Crystal record: NbMo2Al (P4mm)

NbMo2Al was derived from NbMo2Ag (P4mm; itself made from Nb by substitution) by replacing Ag by Al.

The geometry is from PBEsol (420 eV cutoff) under symmetry constraints. Values from the machine-learned potential PET-OMat-S follow a separate relaxation.

Computing times, on virtual CPUs of a shared Intel Xeon (Granite Rapids) server
Method | k-points | One run
PBEsol | 12×12×6 | 45 s on 1 CPU
r2SCAN | 12×12×6 | 1.9 min on 1 CPU
PET-OMat-S | n/a | under 1 s on 1 CPU
One run is the wall time to compute the 4-atom cell from scratch, at fixed geometry with those k-points, plus any analysis of its bands, orbitals and charges, which differs between methods.

The plasma energy is the unscreened one, from the bands' slopes on the Fermi surface, which was sampled on a fine grid of its own, and not on the k-mesh. It is not the plasmon's energy, which is shifted by transitions between bands. Among metals that have been measured, Drude fits to optical data mostly come within 10% of such values for simple and noble metals. They are up to about 40% lower for transition metals and their compounds, and lower still for strongly correlated ones. The mean over directions is a root mean square.

data_NbMo2Al
_symmetry_space_group_name_H-M 'P4mm'
_symmetry_Int_Tables_number 99
_cell_length_a 3.282
_cell_length_b 3.282
_cell_length_c 5.879
_cell_angle_alpha 90
_cell_angle_beta 90
_cell_angle_gamma 90
loop_
_atom_site_label
_atom_site_fract_x
_atom_site_fract_y
_atom_site_fract_z
Nb1 0 0 0.4948
Mo1 0 0 0.0013
Mo2 0.5 0.5 0.2449
Al1 0.5 0.5 0.759

At 0 K, PBEsol finds no imaginary vibration in a supercell of 72 atoms.

Formation energy (eV/atom): PBEsol gives −0.045, PET-OMat-S gives −0.066
Volume per atom (Å³): PBEsol gives 15.83, PET-OMat-S gives 16.31
Drude plasma energy (mean over directions), in eV: PBEsol gives 3.97

It has no band gap in PBEsol, and the states at the Fermi level are mainly Mo d and Nb d.